Computed properties of BaCaPtO3 (C2/m)

BaCaPtO3 was derived from BaSrPtO3 (C2/m) by replacing Sr by Ca.

Structure relaxed by HSE06 in our DFT code. Relaxed separately: r2SCAN (our DFT code) and the machine-learned potential MACE-MPA-0.

Computing times, on virtual CPUs of a shared AMD EPYC server
Method | k-points | One run
HSE06 (our DFT code) | 7×7×4 | 69 s on 6 CPUs
r2SCAN (our DFT code) | 7×7×4 | 2 min on 1 CPU
r2SCAN+rVV10 (our DFT code) | 7×7×4 | 55 s on 1 CPU
DD-PBE0+SOC (our DFT code) | 4×4×2 | 2.9 min on 4 CPUs
MACE-MPA-0 | n/a | under 1 s on 1 CPU
One run is the wall time to compute the 12-atom cell from scratch, at fixed geometry with those k-points, plus any analysis of its bands, orbitals and charges, which differs between methods. One run of DD-PBE0+SOC (our DFT code) leaves out the run for its permittivity.

Spin-orbit coupling is left out of the properties listed below, though the crystal holds Pt.

The crystal is monoclinic (C2/m). Its primitive cell in extended XYZ format, in Å:
12
Lattice="6.5953 -1.9793 0.0261 6.5953 1.9793 0.0261 -2.0323 0 7.053" pbc="T T T"
O 11.766 0 4.994
O -0.608 0 2.112
O 3.11 0 4.589
O 8.048 0 2.516
O 4.122 0 1.379
O 7.037 0 5.727
Ca 0.813 0 4.024
Ca 10.345 0 3.081
Ba 1.748 0 0.55
Ba 9.41 0 6.555
Pt 5.078 0 5.197
Pt 6.081 0 1.909

Ba has 7 O at 2.51 to 2.90 Å; Ca has 7 O at 2.37 to 2.62 Å; Pt has 4 O at 1.99 to 2.06 Å.

Property | Method and value
Band gap (eV) | HSE06 gives 2.17, r2SCAN gives 1.12
Formation energy (eV/atom) | HSE06 gives −2.089, r2SCAN gives −2.236, MACE-MPA-0 gives −2.124
Volume per atom (Å³) | HSE06 gives 15.36, r2SCAN gives 15.44, MACE-MPA-0 gives 15.98
Bulk modulus (GPa) | MACE-MPA-0 gives 98
Harmonic-mean hole mass (m_e) | r2SCAN gives 1.67
Shear modulus (GPa) | MACE-MPA-0 gives 45

Local-orbital PBEsol in the program SIESTA disagrees on the band gap, giving 0.51 eV. LDA in the program VASP disagrees on the band gap, giving 0.51 eV.

At 0 K, PBEsol in our DFT code finds it unstable, with imaginary vibration at the zone centre (down to 84i cm⁻¹).